Relaxed structures: Zr6CN5

A uniaxial stress strained Zr6CN5 along [100]. Positive strain is tensile. Indices refer to the conventional cell of the ordered crystal (P2/m). On the cubic axes of the simpler crystal in which C and N aren't told apart, [100] is of the type <211>. The atoms and the rest of the lattice relaxed, so that the only stress is the imposed one.

Zr6CN5 (P2/m), +1.2% uniaxial strain along [100], relaxed in r2SCAN (VASP):
{"group": "P2/m", "cell": {"a": 5.721, "b": 3.252, "c": 7.945, "beta": 90.17}, "sites": [["C", "1e", 0.5, 0.5, 0], ["N", "1a", 0, 0, 0], ["N", "2m", 0.3312, 0, 0.6642], ["N", "2n", 0.1647, 0.5, 0.3369], ["Zr", "1c", 0, 0, 0.5], ["Zr", "1h", 0.5, 0.5, 0.5], ["Zr", "2m", 0.3359, 0, 0.166], ["Zr", "2n", 0.1703, 0.5, 0.8346]]}

Zr6CN5 (P2/m), +1.2% uniaxial strain along [100], relaxed in PBEsol (VASP):
{"group": "P2/m", "cell": {"a": 5.678, "b": 3.228, "c": 7.884, "beta": 90.19}, "sites": [["C", "1e", 0.5, 0.5, 0], ["N", "1a", 0, 0, 0], ["N", "2m", 0.3318, 0, 0.6648], ["N", "2n", 0.1653, 0.5, 0.3364], ["Zr", "1c", 0, 0, 0.5], ["Zr", "1h", 0.5, 0.5, 0.5], ["Zr", "2m", 0.335, 0, 0.1667], ["Zr", "2n", 0.169, 0.5, 0.8341]]}

Zr6CN5 (P2/m), +2.4% uniaxial strain along [100], relaxed in r2SCAN (VASP):
{"group": "P2/m", "cell": {"a": 5.789, "b": 3.244, "c": 7.92, "beta": 90.27}, "sites": [["C", "1e", 0.5, 0.5, 0], ["N", "1a", 0, 0, 0], ["N", "2m", 0.3307, 0, 0.6639], ["N", "2n", 0.1644, 0.5, 0.3368], ["Zr", "1c", 0, 0, 0.5], ["Zr", "1h", 0.5, 0.5, 0.5], ["Zr", "2m", 0.3365, 0, 0.1663], ["Zr", "2n", 0.1711, 0.5, 0.835]]}

Zr6CN5 (P2/m), +2.4% uniaxial strain along [100], relaxed in PBEsol (VASP):
{"group": "P2/m", "cell": {"a": 5.745, "b": 3.22, "c": 7.858, "beta": 90.34}, "sites": [["C", "1e", 0.5, 0.5, 0], ["N", "1a", 0, 0, 0], ["N", "2m", 0.3315, 0, 0.6646], ["N", "2n", 0.1652, 0.5, 0.3363], ["Zr", "1c", 0, 0, 0.5], ["Zr", "1h", 0.5, 0.5, 0.5], ["Zr", "2m", 0.3354, 0, 0.1669], ["Zr", "2n", 0.1695, 0.5, 0.8343]]}

Zr6CN5 (P2/m), +3.6% uniaxial strain along [100], relaxed in r2SCAN (VASP):
{"group": "P2/m", "cell": {"a": 5.857, "b": 3.236, "c": 7.895, "beta": 90.3}, "sites": [["C", "1e", 0.5, 0.5, 0], ["N", "1a", 0, 0, 0], ["N", "2m", 0.3299, 0, 0.6635], ["N", "2n", 0.1638, 0.5, 0.3368], ["Zr", "1c", 0, 0, 0.5], ["Zr", "1h", 0.5, 0.5, 0.5], ["Zr", "2m", 0.3373, 0, 0.1668], ["Zr", "2n", 0.1722, 0.5, 0.8357]]}

Zr6CN5 (P2/m), +3.6% uniaxial strain along [100], relaxed in PBEsol (VASP):
{"group": "P2/m", "cell": {"a": 5.812, "b": 3.213, "c": 7.832, "beta": 90.45}, "sites": [["C", "1e", 0.5, 0.5, 0], ["N", "1a", 0, 0, 0], ["N", "2m", 0.3311, 0, 0.6643], ["N", "2n", 0.1649, 0.5, 0.3363], ["Zr", "1c", 0, 0, 0.5], ["Zr", "1h", 0.5, 0.5, 0.5], ["Zr", "2m", 0.3359, 0, 0.1672], ["Zr", "2n", 0.1702, 0.5, 0.8346]]}

Zr6CN5 (P2/m), +3.6% uniaxial strain along [100], other dimensions held, relaxed in r2SCAN (VASP):
{"group": "P2/m", "cell": {"a": 5.857, "b": 3.26, "c": 7.972, "beta": 90.02}, "sites": [["C", "1e", 0.5, 0.5, 0], ["N", "1a", 0, 0, 0], ["N", "2m", 0.3301, 0, 0.6636], ["N", "2n", 0.164, 0.5, 0.3372], ["Zr", "1c", 0, 0, 0.5], ["Zr", "1h", 0.5, 0.5, 0.5], ["Zr", "2m", 0.3371, 0, 0.1664], ["Zr", "2n", 0.1724, 0.5, 0.8357]]}

Zr6CN5 (P2/m), +3.6% uniaxial strain along [100], other dimensions held, relaxed in PBEsol (VASP):
{"group": "P2/m", "cell": {"a": 5.812, "b": 3.236, "c": 7.913, "beta": 90.01}, "sites": [["C", "1e", 0.5, 0.5, 0], ["N", "1a", 0, 0, 0], ["N", "2m", 0.3312, 0, 0.6644], ["N", "2n", 0.1649, 0.5, 0.3366], ["Zr", "1c", 0, 0, 0.5], ["Zr", "1h", 0.5, 0.5, 0.5], ["Zr", "2m", 0.3357, 0, 0.167], ["Zr", "2n", 0.1705, 0.5, 0.8348]]}
